Relaxed structures: Mg2CdO3

Films of Mg2CdO3 with (110) faces were cut to different thicknesses. Each has the bulk's composition, and bare surfaces. Indices refer to the conventional cell of the ordered crystal (I4/mmm). On the cubic axes of the simpler crystal in which Mg and Cd aren't told apart, (110) is of the type {100}. The in-plane lattice was held at the bulk's, and all atoms relaxed.

The (110) surface of Mg2CdO3 (I4/mmm), 4.4 Å film, relaxed in PBEsol (GPAW):
12
Lattice="4.44 0 0 -2.22 6.6011 0 0 0 15.224" pbc="T T F"
Cd 0 0 6.384
O 2.22 0 6.397
O 0 2.291 6.55
O 2.22 4.31 6.55
Mg 2.22 2.207 6.615
Mg 0 4.394 6.615
Mg 0 2.207 8.609
Mg 2.22 4.394 8.609
O 2.22 2.291 8.674
O 0 4.31 8.674
O 0 0 8.828
Cd 2.22 0 8.84

The (110) surface of Mg2CdO3 (I4/mmm), 6.7 Å film, relaxed in PBEsol (GPAW):
18
Lattice="4.44 0 0 -2.22 6.6011 0 0 0 17.4481" pbc="T T F"
Cd 0 0 6.336
O 2.22 0 6.354
O 0 2.292 6.618
O 2.22 4.309 6.618
Mg 2.22 2.234 6.662
Mg 0 4.367 6.662
O 0 0 8.724
Cd 2.22 0 8.724
Mg 0 2.178 8.724
O 2.22 2.286 8.724
O 0 4.315 8.724
Mg 2.22 4.423 8.724
Mg 2.22 2.234 10.786
O 0 2.292 10.83
O 2.22 4.309 10.83
Mg 0 4.367 10.786
Cd 0 0 11.112
O 2.22 0 11.094

The (110) surface of Mg2CdO3 (I4/mmm), 8.9 Å film, relaxed in PBEsol (GPAW):
24
Lattice="4.44 0 0 -2.22 6.6011 0 0 0 19.6721" pbc="T T F"
Cd 0 0 6.326
O 2.22 0 6.337
Mg 2.22 2.242 6.698
O 0 2.293 6.653
O 2.22 4.308 6.653
Mg 0 4.359 6.698
O 0 0 8.695
Cd 2.22 0 8.674
Mg 0 2.199 8.766
O 2.22 2.291 8.779
O 0 4.311 8.779
Mg 2.22 4.402 8.766
Mg 2.22 2.199 10.906
O 0 2.291 10.893
O 2.22 4.311 10.893
Mg 0 4.402 10.906
Cd 0 0 10.998
O 2.22 0 10.978
Mg 0 2.242 12.974
O 2.22 2.293 13.019
O 0 4.308 13.019
Mg 2.22 4.359 12.974
O 0 0 13.335
Cd 2.22 0 13.346
